Relaxed structures: Pb3SnTi2O9

A uniaxial stress strained Pb3SnTi2O9 along [010]. Positive strain is tensile. Indices refer to the conventional cell of the ordered crystal (Cm). On the tetragonal axes of the simpler crystal in which Ti and Sn aren't told apart, [010] is of the type <110>. The atoms and the rest of the lattice relaxed, so that the only stress is the imposed one.

Pb3SnTi2O9 (Cm), relaxed in r2SCAN+SOC:
{"group": "Cm", "cell": {"a": 10.082, "b": 5.606, "c": 6.95, "beta": 92.39}, "sites": [["O", "2a", 0.0056, 0.5, 0.9908], ["O", "2a", 0.1618, 0, 0.334], ["O", "2a", 0.3339, 0.5, 0.6365], ["O", "4b", 0.076, 0.2487, 0.6616], ["O", "4b", 0.2488, 0.2376, 0.0021], ["O", "4b", 0.415, 0.2476, 0.3243], ["Pb", "2a", 0.0486, 0, 0.9891], ["Pb", "2a", 0.2164, 0.5, 0.3198], ["Pb", "2a", 0.3708, 0, 0.6199], ["Sn", "2a", 0.1854, 0.5, 0.8175], ["Ti", "2a", 0.0229, 0, 0.486], ["Ti", "2a", 0.3653, 0, 0.1404]]}

Pb3SnTi2O9 (Cm), -1% uniaxial strain along [010], relaxed in r2SCAN+SOC:
{"group": "Cm", "cell": {"a": 10.184, "b": 5.558, "c": 6.982, "beta": 93.8}, "sites": [["O", "2a", 0.005, 0.5, 0.9938], ["O", "2a", 0.1627, 0, 0.3417], ["O", "2a", 0.3329, 0.5, 0.64], ["O", "4b", 0.0743, 0.2464, 0.6672], ["O", "4b", 0.249, 0.2389, 0.0052], ["O", "4b", 0.4157, 0.2476, 0.3273], ["Pb", "2a", 0.0465, 0, 0.9702], ["Pb", "2a", 0.2169, 0.5, 0.3159], ["Pb", "2a", 0.3706, 0, 0.6175], ["Sn", "2a", 0.187, 0.5, 0.8154], ["Ti", "2a", 0.0234, 0, 0.4787], ["Ti", "2a", 0.3671, 0, 0.1372]]}

Pb3SnTi2O9 (Cm), +0.5% uniaxial strain along [010], relaxed in r2SCAN+SOC:
{"group": "Cm", "cell": {"a": 10.035, "b": 5.642, "c": 6.939, "beta": 91.84}, "sites": [["O", "2a", 0.0055, 0.5, 0.9893], ["O", "2a", 0.1614, 0, 0.331], ["O", "2a", 0.3346, 0.5, 0.6355], ["O", "4b", 0.0771, 0.2495, 0.6591], ["O", "4b", 0.2486, 0.2376, 0.0009], ["O", "4b", 0.4145, 0.2473, 0.3234], ["Pb", "2a", 0.0489, 0, 0.9966], ["Pb", "2a", 0.2163, 0.5, 0.3205], ["Pb", "2a", 0.3713, 0, 0.6206], ["Sn", "2a", 0.1849, 0.5, 0.8184], ["Ti", "2a", 0.0226, 0, 0.4897], ["Ti", "2a", 0.3644, 0, 0.1416]]}

Pb3SnTi2O9 (Cm), +1% uniaxial strain along [010], relaxed in r2SCAN+SOC:
{"group": "Cm", "cell": {"a": 10.005, "b": 5.67, "c": 6.932, "beta": 91.48}, "sites": [["O", "2a", 0.0052, 0.5, 0.9882], ["O", "2a", 0.1611, 0, 0.3292], ["O", "2a", 0.3352, 0.5, 0.635], ["O", "4b", 0.0779, 0.2502, 0.6575], ["O", "4b", 0.2484, 0.2374, 0.0002], ["O", "4b", 0.4142, 0.247, 0.3227], ["Pb", "2a", 0.049, 0, 0.0012], ["Pb", "2a", 0.2164, 0.5, 0.3209], ["Pb", "2a", 0.3714, 0, 0.6208], ["Sn", "2a", 0.1847, 0.5, 0.8191], ["Ti", "2a", 0.0226, 0, 0.4922], ["Ti", "2a", 0.3637, 0, 0.1424]]}

Pb3SnTi2O9 (Cm), +1% uniaxial strain along [010], other dimensions held, relaxed in LDA:
{"group": "Cm", "cell": {"a": 9.797, "b": 5.61, "c": 6.842, "beta": 90.99}, "sites": [["O", "2a", 0.0024, 0.5, 0.9861], ["O", "2a", 0.1701, 0, 0.3289], ["O", "2a", 0.3385, 0.5, 0.6353], ["O", "4b", 0.0789, 0.2479, 0.6573], ["O", "4b", 0.2482, 0.2383, 0.0033], ["O", "4b", 0.4191, 0.2495, 0.3218], ["Pb", "2a", 0.0417, 0, 0.9933], ["Pb", "2a", 0.2112, 0.5, 0.3186], ["Pb", "2a", 0.3683, 0, 0.6276], ["Sn", "2a", 0.1837, 0.5, 0.8197], ["Ti", "2a", 0.0225, 0, 0.4865], ["Ti", "2a", 0.3593, 0, 0.1489]]}

Pb3SnTi2O9 (Cm), +1% uniaxial strain along [010], other dimensions held, relaxed in r2SCAN+SOC:
{"group": "Cm", "cell": {"a": 10.059, "b": 5.67, "c": 6.948, "beta": 91.95}, "sites": [["O", "2a", 0.0057, 0.5, 0.9893], ["O", "2a", 0.1592, 0, 0.3306], ["O", "2a", 0.3345, 0.5, 0.6351], ["O", "4b", 0.0772, 0.2505, 0.6582], ["O", "4b", 0.2484, 0.2369, 0.0003], ["O", "4b", 0.4136, 0.2464, 0.3229], ["Pb", "2a", 0.0503, 0, 0.0012], ["Pb", "2a", 0.2173, 0.5, 0.3206], ["Pb", "2a", 0.3718, 0, 0.6188], ["Sn", "2a", 0.1852, 0.5, 0.8185], ["Ti", "2a", 0.0226, 0, 0.4922], ["Ti", "2a", 0.3651, 0, 0.1409]]}
